Relaxed structures from a DFT study of interstitial As in Al2O3 (R-3c)

They can include metastable forms and reference structures, such as a clean host or a free molecule. Learned potentials proposed many of the starting structures, and made any amorphous part.

A periodic cell (Al76AsO114, charge +1), relaxed in r2SCAN:
191
Lattice="7.1392 9.6176 4.3319 11.8987 -1.3739 -4.3319 -4.7595 10.9915 -4.3319" pbc="T T T"
O 8.076 10.994 -7.582
O 7.917 8.114 -7.513
O 5.536 9.825 -7.473
Al 7.211 9.638 -6.712
Al 9.536 10.996 -6.252
Al 7.172 6.829 -6.214
Al 4.778 11.041 -6.214
O 8.793 4.244 -5.417
O 6.219 5.476 -5.374
O 10.977 5.492 -5.416
O 4.04 6.797 -5.442
O 8.801 6.752 -5.393
O 6.372 8.344 -5.442
O 1.632 8.364 -5.374
O 11.163 8.351 -5.41
O 3.866 9.59 -5.442
O 8.598 9.62 -5.397
O 1.648 10.881 -5.397
O 6.426 10.892 -5.374
O 11.169 10.867 -5.409
O 4.03 12.49 -5.393
O 8.781 12.455 -5.414
O 6.206 13.737 -5.418
O 10.96 13.659 -5.432
O 8.733 14.945 -5.401
Al 7.15 4.111 -4.565
Al 11.88 4.11 -4.579
Al -0.016 8.24 -4.566
Al 9.523 8.24 -4.566
Al 11.899 12.344 -4.568
Al 2.38 12.371 -4.566
Al 7.143 12.381 -4.565
Al 4.759 8.244 -4.52
Al 9.435 16.418 -4.537
Al 11.91 1.37 -4.097
Al 4.776 5.475 -4.077
Al 9.521 5.495 -4.092
Al -2.36 9.63 -4.09
Al 2.353 9.613 -4.077
Al 7.148 9.642 -4.078
Al 11.876 9.624 -4.092
Al 4.759 13.742 -4.092
Al 9.52 13.716 -4.089
O 12.62 2.854 -3.261
O 10.436 4.122 -3.253
O 7.878 5.377 -3.255
O 12.613 5.371 -3.253
O 0.718 6.976 -3.255
O 12.784 8.249 -3.256
O 12.618 11.104 -3.255
O 5.682 12.378 -3.255
O -1.647 13.62 -3.255
O 12.622 13.614 -3.25
O 5.49 15.22 -3.253
O 8.052 0.052 -3.181
O 10.255 1.295 -3.243
O 7.865 2.864 -3.241
O 5.685 4.114 -3.238
O 3.119 5.404 -3.248
O 5.487 6.983 -3.248
O 10.242 6.981 -3.245
O -1.452 8.244 -3.241
O 3.303 8.244 -3.248
O 8.038 8.243 -3.248
O 0.719 9.508 -3.239
O 5.487 9.505 -3.248
O 10.236 9.504 -3.248
O -1.643 11.106 -3.238
O 3.12 11.084 -3.248
O 7.874 11.11 -3.239
O 0.929 12.357 -3.248
O 10.44 12.357 -3.239
O 3.111 13.622 -3.245
O 7.865 13.623 -3.241
O 10.207 15.192 -3.181
O 15.032 15.202 -3.243
O 8.029 16.478 -3.243
O 12.879 16.398 -3.142
O 10.141 17.743 -3.141
Al 11.898 17.861 -3.147
Al 4.763 2.748 -2.403
Al 14.262 2.733 -2.41
Al 9.514 2.766 -2.404
Al 7.148 6.845 -2.42
Al -2.362 6.865 -2.403
Al 2.353 6.874 -2.42
Al 11.888 6.856 -2.406
Al -0.002 10.988 -2.403
Al 4.776 11.012 -2.42
Al 9.517 10.995 -2.403
Al 14.274 11.014 -2.41
Al 11.88 15.04 -2.38
Al 2.398 15.111 -2.406
Al 7.126 15.1 -2.403
Al 9.465 19.288 -2.38
Al 4.759 8.244 -1.977
Al 14.192 8.311 -1.962
Al -0.015 16.379 -1.962
Al 4.746 0.013 -1.92
Al 2.379 4.114 -1.93
Al 7.147 4.107 -1.932
Al 11.884 4.105 -1.932
Al -0.017 8.245 -1.932
Al 9.526 8.247 -1.93
Al 11.894 12.348 -1.92
Al 2.373 12.37 -1.929
Al 7.149 12.379 -1.933
Al 16.651 12.387 -1.932
Al 4.781 16.483 -1.932
Al 9.466 16.479 -1.882
O 4.042 1.492 -1.077
O 1.458 2.75 -1.082
O 6.223 2.744 -1.078
O -0.733 4.009 -1.092
O 4.035 3.997 -1.104
O 8.793 4.013 -1.084
O 15.71 5.223 -1.082
O 1.644 5.605 -1.1
O 6.431 5.594 -1.121
O 11.173 5.604 -1.092
O 3.865 6.896 -1.056
O 8.602 6.865 -1.1
O 13.366 6.868 -1.084
As 16.658 6.87 -1.084
O 1.629 8.121 -1.121
O 6.374 8.143 -1.056
O 11.168 8.132 -1.082
O 15.707 8.516 -1.084
O 4.039 9.692 -1.056
O 8.799 9.74 -1.104
O 13.489 9.783 -1.1
O 1.443 10.994 -1.104
O 6.218 11.016 -1.122
O 10.966 10.998 -1.077
O 15.715 11.07 -1.069
O 4.032 12.261 -1.1
O 8.79 12.262 -1.078
O 13.535 12.273 -1.082
O 1.652 13.85 -1.082
O 11.171 13.849 -1.065
O 6.406 13.852 -1.084
O 3.838 15.118 -1.092
O 8.585 15.107 -1.062
O 1.648 16.384 -1.084
O 6.418 16.368 -1.086
O 4.108 17.952 -1.069
O 6.24 19.238 -1.083
Al 4.781 5.446 -0.284
Al 2.325 9.625 -0.284
Al 7.172 9.661 -0.284
Al 2.397 1.384 -0.236
Al 9.539 5.486 -0.247
Al 11.881 9.628 -0.236
Al 16.64 9.726 -0.205
Al 9.514 13.737 -0.234
Al 4.758 13.762 -0.247
Al 2.482 17.823 -0.205
Al 4.764 2.725 0.24
Al 2.325 6.815 0.214
Al 7.214 6.849 0.214
Al 11.896 6.882 0.235
Al 9.536 11.008 0.24
Al 14.258 11.003 0.242
Al 4.739 11.067 0.214
Al 2.37 15.106 0.235
Al 7.137 15.112 0.24
O 3.295 5.443 1.014
O 5.538 6.662 0.974
Al 4.759 8.244 0.984
O 3.001 8.361 0.974
O 7.918 8.376 1.013
O 5.74 9.708 0.974
O 3.066 10.913 1.013
O 5.502 4.199 1.076
O 8.08 5.49 1.079
O 10.256 6.754 1.07
O 12.617 8.367 1.082
O 10.446 9.625 1.077
O 7.891 10.909 1.076
O 12.62 10.885 1.093
O 5.484 12.497 1.079
O 10.252 12.488 1.084
O 3.3 13.749 1.07
O 8.064 13.745 1.087
O 5.491 15.006 1.079
Al 9.54 8.236 1.922
Al 7.132 12.382 1.926
Al 7.24 9.659 2.369
O 6.66 8.245 3.248
O 8.867 9.532 3.232
O 6.405 11.096 3.247

A periodic cell (Al76AsO114, charge +3), relaxed in r2SCAN:
191
Lattice="7.1392 9.6176 4.3319 11.8987 -1.3739 -4.3319 -4.7595 10.9915 -4.3319" pbc="T T T"
O 8.074 11.008 -7.589
O 7.889 8.114 -7.539
O 5.519 9.762 -7.525
Al 7.207 9.648 -6.756
Al 9.531 11.001 -6.256
Al 7.176 6.806 -6.242
Al 4.795 11.055 -6.242
O 4.061 6.881 -5.52
O 6.287 8.32 -5.521
O 3.928 9.528 -5.521
O 8.793 4.226 -5.43
O 6.209 5.477 -5.391
O 10.972 5.49 -5.426
O 8.787 6.749 -5.403
O 1.639 8.37 -5.391
O 11.155 8.355 -5.415
O 8.572 9.605 -5.411
O 1.673 10.865 -5.411
O 6.429 10.882 -5.391
O 11.165 10.873 -5.411
O 4.039 12.479 -5.403
O 8.792 12.478 -5.419
O 6.221 13.746 -5.43
O 10.975 13.712 -5.416
O 8.795 15.006 -5.413
O 11.163 16.413 -5.284
Al 7.158 4.097 -4.579
Al 11.877 4.114 -4.582
Al -0.031 8.239 -4.579
Al 9.515 8.233 -4.575
Al 2.39 12.367 -4.574
Al 7.15 12.394 -4.58
Al 11.9 12.352 -4.57
Al 4.759 8.243 -4.466
Al 9.492 16.48 -4.518
Al 11.914 1.386 -4.102
Al 4.793 5.443 -4.084
Al 9.525 5.487 -4.104
Al -2.38 9.62 -4.091
Al 2.317 9.614 -4.084
Al 11.862 9.629 -4.091
Al 7.167 9.673 -4.083
Al 4.763 13.749 -4.104
Al 9.521 13.738 -4.091
O 7.879 2.85 -3.253
O 12.637 2.869 -3.263
O 10.443 4.122 -3.262
O 3.14 5.438 -3.253
O 7.882 5.362 -3.271
O 12.598 5.38 -3.259
O 0.702 6.979 -3.271
O 5.491 6.979 -3.259
O -1.472 8.238 -3.253
O 3.297 8.242 -3.259
O 7.998 8.244 -3.253
O 12.775 8.251 -3.256
O 5.488 9.51 -3.259
O 10.216 9.507 -3.254
O 3.139 11.048 -3.253
O 12.621 11.094 -3.251
O 0.937 12.338 -3.254
O 5.693 12.39 -3.271
O -1.641 13.626 -3.251
O 7.87 13.642 -3.253
O 12.634 13.608 -3.257
O 5.487 15.227 -3.262
O 8.066 0.028 -3.207
O 10.266 1.273 -3.245
O 5.696 4.099 -3.249
O 10.22 6.985 -3.248
O 0.701 9.505 -3.249
O -1.659 11.105 -3.242
O 7.88 11.127 -3.249
O 10.447 12.37 -3.242
O 3.118 13.602 -3.247
O 10.221 15.215 -3.207
O 15.007 15.204 -3.245
O 12.833 16.444 -3.193
O 8.043 16.498 -3.245
O 10.204 17.76 -3.193
Al 11.898 17.861 -2.627
Al 4.77 2.738 -2.406
Al 14.276 2.742 -2.408
Al 9.53 2.767 -2.417
Al 7.168 6.809 -2.436
Al -2.37 6.85 -2.417
Al 2.312 6.874 -2.436
Al 11.87 6.861 -2.411
Al -0.015 10.986 -2.406
Al 4.796 11.048 -2.436
Al 9.521 11.006 -2.406
Al 14.274 10.996 -2.407
Al 11.89 15.038 -2.424
Al 2.401 15.093 -2.411
Al 7.117 15.114 -2.417
Al 9.458 19.279 -2.424
Al 4.759 8.244 -2.066
Al 14.193 8.282 -1.958
Al 0.009 16.395 -1.958
Al 4.744 0.006 -1.924
Al 2.39 4.114 -1.932
Al 7.155 4.089 -1.942
Al 11.906 4.121 -1.93
Al -0.037 8.246 -1.942
Al 9.52 8.257 -1.932
Al 11.901 12.349 -1.924
Al 2.367 12.36 -1.932
Al 7.16 12.396 -1.942
Al 16.653 12.359 -1.929
Al 4.755 16.494 -1.929
Al 9.445 16.486 -1.91
O 4.038 1.485 -1.079
O 6.224 2.736 -1.083
O 1.46 2.75 -1.089
O -0.726 4.008 -1.092
O 4.038 4.006 -1.098
O 8.796 4.009 -1.093
O 1.675 5.616 -1.095
O 6.439 5.595 -1.141
O 11.17 5.612 -1.092
O 8.577 6.886 -1.095
O 13.372 6.863 -1.094
O 1.625 8.113 -1.141
O 11.166 8.133 -1.089
O 8.789 9.738 -1.098
O 13.527 9.743 -1.084
O 1.449 10.987 -1.099
O 6.213 11.023 -1.141
O 10.972 10.998 -1.08
O 15.736 10.985 -1.081
O 4.025 12.228 -1.095
O 8.796 12.266 -1.083
O 13.548 12.251 -1.087
O 1.652 13.847 -1.088
O 6.408 13.857 -1.094
O 11.17 13.877 -1.079
O 3.833 15.111 -1.092
O 8.59 15.119 -1.071
O 1.648 16.393 -1.094
O 6.402 16.376 -1.098
O 4.024 17.975 -1.081
O 6.215 19.237 -1.087
O 3.936 6.957 -0.99
O 6.285 8.174 -0.99
O 15.77 8.231 -0.952
O 4.056 9.6 -0.989
Al 4.814 5.418 -0.267
Al 9.536 5.481 -0.25
Al 2.284 9.608 -0.267
Al 7.178 9.704 -0.267
Al 4.763 13.762 -0.25
Al 2.39 1.382 -0.239
Al 11.886 9.623 -0.239
Al 16.664 9.644 -0.186
Al 9.512 13.748 -0.242
Al 2.399 17.842 -0.186
Al 4.767 2.71 0.242
Al 2.305 6.81 0.234
Al 7.227 6.835 0.234
Al 11.88 6.877 0.23
Al 9.547 11.017 0.241
Al 14.276 10.99 0.242
Al 4.745 11.085 0.233
Al 2.382 15.094 0.23
Al 7.128 15.112 0.228
Al 4.759 8.243 0.388
O 5.556 6.658 0.964
O 2.987 8.346 0.964
O 5.733 9.726 0.964
O 5.504 4.19 1.076
O 3.318 5.49 1.071
O 8.079 5.472 1.073
O 10.234 6.761 1.069
O 7.863 8.372 1.071
O 12.607 8.358 1.075
O 10.436 9.627 1.081
O 3.095 10.868 1.071
O 7.897 10.915 1.075
O 12.629 10.872 1.09
O 5.499 12.504 1.072
O 10.264 12.504 1.078
O 3.305 13.726 1.07
O 8.078 13.761 1.084
O 5.487 15 1.069
Al 9.524 8.245 1.924
Al 7.146 12.394 1.921
Al 7.214 9.671 2.374
As 4.758 8.244 2.706
O 8.813 9.518 3.247
O 6.396 11.092 3.237
O 6.381 8.331 3.38

A periodic cell (Al76AsO114, charge +5), relaxed in r2SCAN:
191
Lattice="7.1392 9.6176 4.3319 11.8987 -1.3739 -4.3319 -4.7595 10.9915 -4.3319" pbc="T T T"
O 7.871 8.154 -7.571
O 5.474 9.725 -7.591
O 8.111 10.984 -7.566
Al 7.044 9.558 -6.74
Al 4.756 10.991 -6.268
As 9.441 10.961 -6.308
Al 7.155 6.864 -6.239
O 8.66 9.641 -5.451
O 11.107 11.026 -5.473
O 8.801 12.413 -5.472
O 8.795 4.244 -5.418
O 6.222 5.514 -5.403
O 10.977 5.506 -5.402
O 4.029 6.767 -5.412
O 8.802 6.775 -5.405
O 1.643 8.364 -5.416
O 6.436 8.369 -5.398
O 11.174 8.403 -5.413
O 3.837 9.629 -5.409
O 1.633 10.9 -5.393
O 6.437 10.859 -5.432
O 4.064 12.474 -5.41
O 6.232 13.728 -5.408
O 11.088 13.654 -5.433
O 8.824 14.939 -5.395
Al 7.16 4.14 -4.575
Al 11.896 4.139 -4.576
Al -0.002 8.235 -4.574
Al 4.746 8.245 -4.568
Al 2.447 12.349 -4.621
Al 9.55 8.202 -4.524
Al 7.073 12.345 -4.534
Al 9.514 16.5 -4.548
Al 11.911 12.405 -4.169
Al 11.858 1.421 -4.13
Al 4.752 5.524 -4.077
Al 9.525 5.491 -4.078
Al -2.411 9.558 -4.119
Al 2.384 9.602 -4.107
Al 4.762 13.748 -4.086
Al 11.886 17.858 -4.094
Al 11.935 9.541 -3.997
Al 7.09 9.615 -4.033
Al 9.485 13.778 -3.991
O 7.886 2.865 -3.253
O 5.694 4.138 -3.276
O 8.076 8.265 -3.264
O 0.737 9.494 -3.257
O 10.259 9.532 -3.271
O 7.867 11.097 -3.271
O 7.847 13.605 -3.259
O 10.279 15.216 -3.251
O 8.068 16.461 -3.25
O 8.067 -0.001 -3.24
O 10.261 1.255 -3.244
O 12.621 2.844 -3.248
O 10.45 4.119 -3.243
O 3.098 5.392 -3.245
O 7.875 5.392 -3.243
O 12.644 5.358 -3.223
O 0.718 6.982 -3.244
O 5.489 6.994 -3.244
O 10.263 6.985 -3.24
O 3.296 8.248 -3.25
O 12.84 8.204 -3.233
O -1.456 8.265 -3.229
O 5.463 9.514 -3.244
O 3.058 11.123 -3.239
O 12.597 11.069 -3.186
O -1.652 11.178 -3.212
O 0.764 12.45 -3.22
O 5.662 12.355 -3.243
O 10.406 12.395 -3.193
O 3.068 13.61 -3.232
O 12.673 13.65 -3.161
O -1.574 13.688 -3.187
O 5.473 15.218 -3.231
O 15.022 15.256 -3.242
O 12.831 16.494 -3.25
O 10.248 17.741 -3.241
Al 4.764 2.747 -2.619
Al 9.527 2.746 -2.411
Al 14.212 2.863 -2.437
Al 11.908 6.844 -2.38
Al -2.368 6.875 -2.391
Al 2.371 6.881 -2.416
Al 7.14 6.878 -2.414
Al 0.05 10.885 -2.402
Al 4.757 10.983 -2.393
Al 9.493 10.978 -2.375
Al 14.298 10.974 -2.38
Al 7.126 15.111 -2.393
Al 2.466 15.157 -2.425
Al 11.911 15.152 -2.366
Al 9.527 19.227 -2.413
Al 0.018 13.769 -2.167
Al 4.767 -0.039 -1.955
Al 7.171 4.135 -1.95
Al 2.361 4.151 -1.953
Al 11.869 4.123 -1.912
Al 0.002 8.218 -1.92
Al 9.522 8.231 -1.898
Al 14.287 8.228 -1.908
Al 4.749 8.25 -1.927
Al 2.455 12.322 -1.898
Al 7.123 12.361 -1.895
Al 16.659 12.372 -1.918
Al 4.775 16.489 -1.918
Al 9.509 16.495 -1.908
Al 0.015 16.586 -1.908
Al 11.9 12.366 -1.708
O 4.002 1.474 -1.152
O 6.263 2.706 -1.165
O 1.477 2.762 -1.065
O -0.721 4.018 -1.087
O 4.038 4.031 -1.131
O 8.795 3.999 -1.068
O 1.655 5.611 -1.066
O 6.4 5.577 -1.066
O 11.174 5.596 -1.068
O 15.913 5.609 -1.071
O 3.822 6.887 -1.086
O 8.591 6.863 -1.089
O 13.358 6.854 -1.072
O 1.641 8.143 -1.078
O 6.402 8.122 -1.086
O 11.174 8.123 -1.083
O 15.937 8.128 -1.084
O 4.017 9.741 -1.09
O 8.784 9.722 -1.087
O 13.559 9.718 -1.083
O 1.413 11.025 -1.078
O 6.211 10.982 -1.08
O 10.962 10.974 -1.053
O 15.745 10.99 -1.084
O 8.776 12.245 -1.083
O 4.04 12.257 -1.068
O 1.487 13.761 -1.086
O 6.404 13.851 -1.079
O 3.794 15.088 -1.08
O 8.589 15.11 -1.091
O 1.644 16.333 -1.089
O 6.402 16.376 -1.073
O 4.017 17.957 -1.082
O 13.568 12.249 -1.049
O 11.161 13.867 -1.045
O 6.199 19.254 -1.047
Al 2.35 1.336 -0.423
Al 4.739 5.546 -0.291
Al 4.807 2.737 -0.155
Al 9.522 5.496 -0.242
Al 2.394 9.604 -0.228
Al 7.13 9.607 -0.245
Al 11.909 9.587 -0.245
Al 16.659 9.614 -0.249
Al 4.769 13.736 -0.222
Al 9.489 13.746 -0.243
Al 2.366 17.865 -0.238
Al 2.371 6.887 0.233
Al 7.145 6.875 0.224
Al 9.498 10.969 0.246
Al 14.306 10.984 0.248
Al 7.128 15.115 0.248
Al 11.903 6.854 0.254
Al 4.758 10.987 0.253
Al 2.42 15.162 0.299
O 12.632 10.859 1.05
O 5.476 4.074 1.097
O 3.338 5.487 1.09
O 8.065 5.508 1.075
O 5.492 6.716 1.084
O 10.253 6.748 1.09
O 3.118 8.345 1.085
O 7.86 8.349 1.079
O 12.628 8.343 1.093
O 5.678 9.613 1.082
O 10.435 9.603 1.089
O 3.096 10.875 1.073
O 7.865 10.874 1.098
O 5.476 12.475 1.091
O 10.228 12.475 1.059
O 3.27 13.734 1.07
O 8.054 13.74 1.087
O 5.472 15.004 1.083
Al 9.51 8.224 1.899
Al 4.757 8.259 1.917
Al 7.125 12.365 1.903
Al 7.117 9.601 2.39
O 6.206 8.226 3.24
O 8.768 9.472 3.252
O 6.44 11.099 3.275

A periodic cell (Al76AsO114, charge -2, atomic moments summing to 0.6 μB), relaxed in r2SCAN:
191
Lattice="7.1392 9.6176 4.3319 11.8987 -1.3739 -4.3319 -4.7595 10.9915 -4.3319" pbc="T T T"
O 7.654 8.366 -7.821
O 5.415 9.771 -7.596
O 8.079 11.069 -7.626
Al 7.046 9.699 -6.782
O 9.116 7.271 -6.528
Al 9.668 11.196 -6.383
Al 4.723 11.003 -6.259
Al 7.292 6.879 -6.065
O 1.702 8.345 -5.466
O 11.414 8.274 -5.47
O 11.308 10.94 -5.471
O 8.784 4.229 -5.37
O 6.196 5.458 -5.4
O 10.927 5.606 -5.445
O 4.022 6.739 -5.411
O 6.339 8.342 -5.416
O 3.836 9.614 -5.416
O 1.669 10.882 -5.432
O 6.34 10.925 -5.429
O 4.017 12.472 -5.401
O 8.804 12.572 -5.444
O 6.221 13.733 -5.408
O 10.99 13.765 -5.414
O 8.791 15.049 -5.429
As 8.879 9.578 -5.148
Al 9.831 7.599 -4.906
Al 0.062 8.275 -4.736
Al 11.88 4.182 -4.58
O 8.337 6.637 -4.602
Al 4.743 8.211 -4.578
Al 2.382 12.348 -4.553
Al 7.148 12.344 -4.579
Al 11.932 12.393 -4.56
Al 9.519 16.512 -4.58
Al 7.112 4.088 -4.525
Al 11.897 1.416 -4.105
Al 4.775 5.471 -4.094
Al 2.438 9.622 -4.11
Al 11.888 9.634 -4.082
Al 4.766 13.739 -4.071
Al 9.527 13.756 -4.097
Al 11.899 17.864 -4.102
Al 9.373 5.366 -3.923
Al 7.044 9.548 -3.893
Al -2.423 9.508 -3.838
O -1.156 8.116 -3.477
O 8.043 0.005 -3.252
O 10.239 1.282 -3.262
O 12.621 2.902 -3.256
O 12.617 5.406 -3.267
O 0.869 6.918 -3.272
O 3.326 8.225 -3.26
O 0.833 9.521 -3.302
O -1.576 11.11 -3.322
O 3.126 11.117 -3.25
O 0.946 12.372 -3.262
O 10.444 12.379 -3.258
O 7.871 13.648 -3.266
O -1.625 13.717 -3.292
O 10.259 15.231 -3.256
O 8.071 16.495 -3.268
O 12.788 16.486 -3.273
O 10.252 17.753 -3.265
O 7.858 2.787 -3.222
O 5.645 4.077 -3.241
O 10.436 4.102 -3.219
O 3.139 5.356 -3.244
O 10.296 6.942 -3.227
O 5.498 6.953 -3.23
O 12.839 8.254 -3.249
O 5.409 9.511 -3.205
O 12.651 11.126 -3.248
O 7.826 11.159 -3.18
O 5.669 12.377 -3.229
O 3.114 13.636 -3.228
O 12.634 13.632 -3.247
O 5.492 15.224 -3.244
O 14.986 15.202 -3.243
O 10.368 9.59 -3.076
O 7.812 5.165 -3.028
O 7.877 8.36 -2.859
Al -2.305 6.918 -2.562
Al 4.732 2.735 -2.412
Al 9.504 2.719 -2.376
Al 14.267 2.831 -2.411
Al 2.457 6.838 -2.41
Al 7.168 6.8 -2.417
Al 11.911 6.888 -2.385
Al 0.065 10.973 -2.426
Al 4.745 11.013 -2.374
Al 9.525 11.022 -2.364
Al 14.284 11.005 -2.403
Al 2.389 15.131 -2.387
Al 7.148 15.116 -2.429
Al 11.936 15.133 -2.406
Al 9.521 19.232 -2.428
Al 0.16 8.203 -2.086
Al 9.482 8.288 -1.979
Al 9.543 16.463 -1.953
Al 4.77 0.012 -1.945
Al 2.379 4.124 -1.922
Al 11.889 4.124 -1.914
Al 4.776 8.241 -1.892
Al 14.275 8.26 -1.933
Al 2.391 12.392 -1.914
Al 7.137 12.377 -1.912
Al 11.904 12.373 -1.922
Al 16.647 12.391 -1.91
Al 0.017 16.509 -1.912
Al 4.771 16.508 -1.909
Al 7.112 4.063 -1.827
O 6.269 19.25 -1.158
O 4.031 1.502 -1.095
O 6.205 2.718 -1.054
O 1.452 2.769 -1.097
O 4.036 4.019 -1.081
O -0.732 4.058 -1.085
O 1.649 5.61 -1.076
O 11.17 5.598 -1.068
O 15.906 5.617 -1.096
O 8.607 6.838 -1.058
O 3.851 6.852 -1.083
O 13.355 6.881 -1.095
O 1.716 8.116 -1.104
O 11.16 8.119 -1.069
O 15.906 8.149 -1.088
O 4.026 9.74 -1.068
O 13.539 9.736 -1.087
O 1.517 11.018 -1.081
O 6.209 10.994 -1.068
O 15.732 10.996 -1.089
O 13.551 12.248 -1.077
O 4.038 12.271 -1.069
O 8.79 12.281 -1.074
O 11.166 13.846 -1.088
O 1.684 13.881 -1.071
O 6.421 13.852 -1.08
O 3.865 15.125 -1.07
O 8.623 15.099 -1.105
O 1.66 16.39 -1.077
O 6.469 16.35 -1.149
O 8.794 3.97 -1.024
O 6.396 5.581 -1.028
O 8.813 9.776 -1.012
O 10.993 11.05 -1.031
O 4.052 17.971 -1.008
O 6.326 8.117 -0.948
Al 2.359 1.334 -0.301
Al 11.874 9.621 -0.253
Al 4.762 5.497 -0.218
Al 9.516 5.495 -0.214
Al 2.38 9.629 -0.244
Al 7.142 9.606 -0.228
Al 16.649 9.63 -0.248
Al 4.777 13.748 -0.232
Al 9.533 13.736 -0.24
Al 2.342 17.907 -0.195
Al 4.777 2.757 0.227
Al 2.381 6.886 0.227
Al 11.881 6.882 0.243
Al 14.262 10.976 0.24
Al 2.387 15.132 0.248
Al 7.184 15.125 0.214
Al 7.136 6.878 0.252
Al 4.764 10.998 0.257
Al 9.511 10.989 0.263
O 5.493 4.228 1.099
O 3.301 5.523 1.077
O 8.066 5.503 1.113
O 5.477 6.743 1.109
O 10.244 6.76 1.107
O 3.111 8.363 1.074
O 7.872 8.352 1.107
O 12.646 8.357 1.058
O 5.672 9.645 1.105
O 10.454 9.626 1.078
O 3.115 10.896 1.092
O 7.849 10.901 1.084
O 12.626 10.878 1.09
O 5.488 12.495 1.09
O 10.229 12.476 1.099
O 8.066 13.748 1.08
O 3.316 13.758 1.094
O 5.52 15.006 1.068
Al 4.756 8.252 1.918
Al 7.139 12.378 1.92
Al 9.529 8.268 1.997
Al 7.132 9.62 2.414
O 6.158 8.245 3.197
O 8.793 9.543 3.177
O 6.4 11.13 3.248
